Relaxed structures: AlN

In AlN, one Al atom in 24 was replaced by Si or In. All runs used one cell of 48 atoms, in which the atoms and the lattice relaxed.

Si substituting for Al in AlN (P63mc), 1 in 24, relaxed in PBE (VASP):
{"group": "R3", "cell": {"a": 10.824, "c": 15.112}, "sites": [["Al", "3a", 0, 0, 0.3339], ["Al", "3a", 0, 0, 0.6654], ["Al", "9b", 0, 0.8321, 0.1662], ["Al", "9b", 0.0002, 0.8331, 0.5], ["Al", "9b", 0.0002, 0.5008, 0.0002], ["Al", "9b", 0.0003, 0.3336, 0.167], ["Al", "9b", 0.1651, 0.3333, 0.0004], ["Al", "9b", 0.1654, 0.1652, 0.8321], ["Al", "9b", 0.1655, 0.3335, 0.6674], ["N", "3a", 0, 0, 0.1196], ["N", "3a", 0, 0, 0.4604], ["N", "3a", 0, 0, 0.792], ["N", "9b", 0, 0.8433, 0.9621], ["N", "9b", 0.0002, 0.5, 0.7932], ["N", "9b", 0.0004, 0.5003, 0.4607], ["N", "9b", 0.0005, 0.3335, 0.2936], ["N", "9b", 0.0011, 0.8324, 0.6267], ["N", "9b", 0.1667, 0.8328, 0.4606], ["N", "9b", 0.1671, 0.6679, 0.9593], ["Si", "3a", 0, 0, 0.0005]]}

In substituting for Al in AlN (P63mc), 1 in 24, relaxed in PBE (VASP):
{"group": "R3", "cell": {"a": 10.897, "c": 15.155}, "sites": [["Al", "3a", 0, 0, 0.3331], ["Al", "3a", 0, 0, 0.667], ["Al", "9b", 0, 0.8316, 0.1697], ["Al", "9b", 0.0001, 0.8341, 0.4998], ["Al", "9b", 0.0008, 0.3337, 0.8329], ["Al", "9b", 0.004, 0.5025, 0.3321], ["Al", "9b", 0.1637, 0.6668, 0.4973], ["Al", "9b", 0.1655, 0.3334, 0.3331], ["Al", "9b", 0.1678, 0.8305, 0.0006], ["In", "3a", 0, 0, 0.9994], ["N", "3a", 0, 0, 0.1401], ["N", "3a", 0, 0, 0.4602], ["N", "3a", 0, 0, 0.7949], ["N", "9b", 0.0004, 0.5006, 0.7942], ["N", "9b", 0.0004, 0.8159, 0.9551], ["N", "9b", 0.0007, 0.3326, 0.9599], ["N", "9b", 0.0012, 0.4995, 0.1261], ["N", "9b", 0.002, 0.8349, 0.2955], ["N", "9b", 0.1658, 0.1635, 0.6269], ["N", "9b", 0.1674, 0.335, 0.7919]]}
